Relaxed structures: Na2IrO3

In Na2IrO3, a fraction x of the Ir atoms was replaced by Ru. Every composition used one cell of 12 atoms with 2 of these sites, and the atoms and the lattice relaxed.

Na4RuIrO6 (C2), spin-polarized, relaxed in PBE (VASP):
{"group": "C2", "cell": {"a": 5.49, "b": 9.503, "c": 5.653, "beta": 109.29}, "sites": [["Ir", "2a", 0, 0.3332, 0], ["Na", "2a", 0, 0.0002, 0], ["Na", "2b", 0, 0.1604, 0.5], ["Na", "2b", 0, 0.498, 0.5], ["Na", "2b", 0, 0.8406, 0.5], ["O", "4c", 0.2026, 0.5027, 0.2063], ["O", "4c", 0.2424, 0.6831, 0.7963], ["O", "4c", 0.2494, 0.8145, 0.2041], ["Ru", "2a", 0, 0.6671, 0]]}

Na2RuO3 (C2/m), spin-polarized, relaxed in PBE (VASP):
{"group": "C2/m", "cell": {"a": 5.472, "b": 9.48, "c": 5.665, "beta": 109.28}, "sites": [["Na", "2a", 0, 0, 0], ["Na", "2d", 0, 0.5, 0.5], ["Na", "4h", 0, 0.1597, 0.5], ["O", "4i", 0.2012, 0.5, 0.2067], ["O", "8j", 0.2447, 0.3151, 0.7975], ["Ru", "4g", 0, 0.3332, 0]]}
